Relaxed structures: HfZrAg

In HfZrAg, one Ag atom in 8 was replaced by Zn, Au or Pb. All runs used one cell of 24 atoms, in which the atoms and the lattice relaxed.

Zn substituting for Ag in HfZrAg (P4/nmm), 1 in 8, relaxed in r2SCAN:
{"group": "I4mm", "cell": {"a": 6.296, "c": 25.131}, "sites": [["Ag", "2a", 0, 0, 0.7153], ["Ag", "4b", 0, 0.5, 0.2143], ["Ag", "8c", 0.245, 0.245, 0.2842], ["Hf", "2a", 0, 0, 0.0445], ["Hf", "2a", 0, 0, 0.5441], ["Hf", "4b", 0, 0.5, 0.0445], ["Hf", "8c", 0.2497, 0.2497, 0.9559], ["Zn", "2a", 0, 0, 0.2161], ["Zr", "2a", 0, 0, 0.3683], ["Zr", "2a", 0, 0, 0.8668], ["Zr", "4b", 0, 0.5, 0.3677], ["Zr", "8c", 0.2488, 0.2488, 0.133]]}

Zn substituting for Ag in HfZrAg (P4/nmm), 1 in 8, relaxed in PBEsol:
{"group": "I4mm", "cell": {"a": 6.215, "c": 24.811}, "sites": [["Ag", "2a", 0, 0, 0.7149], ["Ag", "4b", 0, 0.5, 0.2141], ["Ag", "8c", 0.2456, 0.2456, 0.2844], ["Hf", "2a", 0, 0, 0.044], ["Hf", "2a", 0, 0, 0.5438], ["Hf", "4b", 0, 0.5, 0.0442], ["Hf", "8c", 0.2496, 0.2496, 0.9562], ["Zn", "2a", 0, 0, 0.2163], ["Zr", "2a", 0, 0, 0.3683], ["Zr", "2a", 0, 0, 0.8669], ["Zr", "4b", 0, 0.5, 0.3676], ["Zr", "8c", 0.2488, 0.2488, 0.1329]]}

Au substituting for Ag in HfZrAg (P4/nmm), 1 in 8, relaxed in r2SCAN:
{"group": "I4mm", "cell": {"a": 6.3, "c": 25.245}, "sites": [["Ag", "2a", 0, 0, 0.7155], ["Ag", "4b", 0, 0.5, 0.2148], ["Ag", "8c", 0.2471, 0.2471, 0.2854], ["Au", "2a", 0, 0, 0.2094], ["Hf", "2a", 0, 0, 0.0439], ["Hf", "2a", 0, 0, 0.5443], ["Hf", "4b", 0, 0.5, 0.0447], ["Hf", "8c", 0.2494, 0.2494, 0.9559], ["Zr", "2a", 0, 0, 0.3685], ["Zr", "2a", 0, 0, 0.8676], ["Zr", "4b", 0, 0.5, 0.3681], ["Zr", "8c", 0.2497, 0.2497, 0.6325]]}

Au substituting for Ag in HfZrAg (P4/nmm), 1 in 8, relaxed in PBEsol:
{"group": "I4mm", "cell": {"a": 6.223, "c": 24.888}, "sites": [["Ag", "2a", 0, 0, 0.7152], ["Ag", "4b", 0, 0.5, 0.2145], ["Ag", "8c", 0.2475, 0.2475, 0.2856], ["Au", "2a", 0, 0, 0.21], ["Hf", "2a", 0, 0, 0.0438], ["Hf", "2a", 0, 0, 0.5438], ["Hf", "4b", 0, 0.5, 0.0443], ["Hf", "8c", 0.2496, 0.2496, 0.9562], ["Zr", "2a", 0, 0, 0.3685], ["Zr", "2a", 0, 0, 0.8674], ["Zr", "4b", 0, 0.5, 0.368], ["Zr", "8c", 0.2496, 0.2496, 0.6326]]}

Pb substituting for Ag in HfZrAg (P4/nmm), 1 in 8, relaxed in r2SCAN:
{"group": "I4mm", "cell": {"a": 6.33, "c": 25.456}, "sites": [["Ag", "2a", 0, 0, 0.7125], ["Ag", "4b", 0, 0.5, 0.2134], ["Ag", "8c", 0.2402, 0.2402, 0.7879], ["Hf", "2a", 0, 0, 0.0424], ["Hf", "2a", 0, 0, 0.5422], ["Hf", "4b", 0, 0.5, 0.0432], ["Hf", "8c", 0.2493, 0.2493, 0.4557], ["Pb", "2a", 0, 0, 0.2186], ["Zr", "2a", 0, 0, 0.3678], ["Zr", "2a", 0, 0, 0.8694], ["Zr", "4b", 0, 0.5, 0.3696], ["Zr", "8c", 0.2477, 0.2477, 0.63]]}

Pb substituting for Ag in HfZrAg (P4/nmm), 1 in 8, relaxed in PBEsol:
{"group": "I4mm", "cell": {"a": 6.246, "c": 25.127}, "sites": [["Ag", "2a", 0, 0, 0.7123], ["Ag", "4b", 0, 0.5, 0.2135], ["Ag", "8c", 0.2403, 0.2403, 0.788], ["Hf", "2a", 0, 0, 0.042], ["Hf", "2a", 0, 0, 0.5417], ["Hf", "4b", 0, 0.5, 0.0428], ["Hf", "8c", 0.2495, 0.2495, 0.4561], ["Pb", "2a", 0, 0, 0.2186], ["Zr", "2a", 0, 0, 0.3679], ["Zr", "2a", 0, 0, 0.8696], ["Zr", "4b", 0, 0.5, 0.3693], ["Zr", "8c", 0.2477, 0.2477, 0.63]]}
